Relaxed structures: CsO

Hydrostatic pressure was applied to CsO. The atoms and the lattice relaxed at each pressure.

CsO (Immm), relaxed in PBE (VASP):
{"group": "Immm", "cell": {"a": 4.397, "b": 6.573, "c": 7.648}, "sites": [["Cs", "4i", 0, 0, 0.2566], ["O", "4g", 0, 0.3845, 0]]}

CsO (Immm), at 1 GPa, relaxed in PBE (VASP):
{"group": "Immm", "cell": {"a": 4.335, "b": 6.46, "c": 7.551}, "sites": [["Cs", "4i", 0, 0, 0.2536], ["O", "4g", 0, 0.3827, 0]]}

CsO (Immm), at 2 GPa, relaxed in PBE (VASP):
{"group": "Immm", "cell": {"a": 4.274, "b": 6.382, "c": 7.481}, "sites": [["Cs", "4i", 0, 0, 0.2513], ["O", "4g", 0, 0.3815, 0]]}

CsO (Immm), at 4 GPa, relaxed in PBE (VASP):
{"group": "Immm", "cell": {"a": 4.155, "b": 6.275, "c": 7.389}, "sites": [["Cs", "4i", 0, 0, 0.2476], ["O", "4g", 0, 0.3799, 0]]}
